Crystal record: FeNiSe2 (P-3m1)

The starting structure is that of FeSe (P6_3/mmc), with half of the Fe replaced by Ni in one ordered arrangement.

The geometry is from PBEsol (Quantum ESPRESSO, 45 Ry cutoff) under symmetry constraints. Values from the machine-learned potential MACE-MPA-0 follow a separate relaxation.

Computing times, on virtual CPUs of a shared server
Method | k-points | One run
PBEsol (Quantum ESPRESSO) | 11×11×7 | 88 s on 6 CPUs
r2SCAN (GPAW) | 11×11×7 | not given
MACE-MPA-0 | n/a | under 1 s on 1 CPU
One run is the wall time to compute the 4-atom cell from scratch, at fixed geometry with those k-points, plus any analysis of its bands, orbitals and charges, which differs between methods.

The density of states is a broadened average over interpolated bands, and can be 20% or more from the value at the Fermi level itself. The properties listed below are for a state with no moment on Fe or Ni. The Fermi velocity is from interpolated bands, which at times puts it 10 to 20% too low.

data_FeNiSe2
_symmetry_space_group_name_H-M 'P-3m1'
_symmetry_Int_Tables_number 164
_cell_length_a 3.589
_cell_length_b 3.589
_cell_length_c 5.111
_cell_angle_alpha 90
_cell_angle_beta 90
_cell_angle_gamma 120
loop_
_atom_site_label
_atom_site_fract_x
_atom_site_fract_y
_atom_site_fract_z
Fe1 0 0 0
Ni1 0 0 0.5
Se1 0.3333 0.6667 0.2357

Formation energy (eV/atom): PBEsol gives −0.186, MACE-MPA-0 gives −0.156
Volume per atom (Å³): PBEsol gives 14.25, MACE-MPA-0 gives 15.81
Bulk modulus (GPa): MACE-MPA-0 gives 63
Density of states at E_F (states/eV per atom): PBEsol gives 1.05
Shear modulus (GPa): MACE-MPA-0 gives 19
Debye temperature from elasticity (K): MACE-MPA-0 gives 220
Highest phonon at Γ (cm⁻¹): MACE-MPA-0 gives 170
Mean Fermi velocity (10⁵ m/s): PBEsol gives 2.6

It has no band gap in PBEsol, and the states at the Fermi level are mainly Fe d and Ni d. Local-orbital PBE in the program CP2K disagrees on the bulk modulus, giving 125 GPa.

At 0 K, PBEsol in the program VASP finds no imaginary vibration at the zone centre.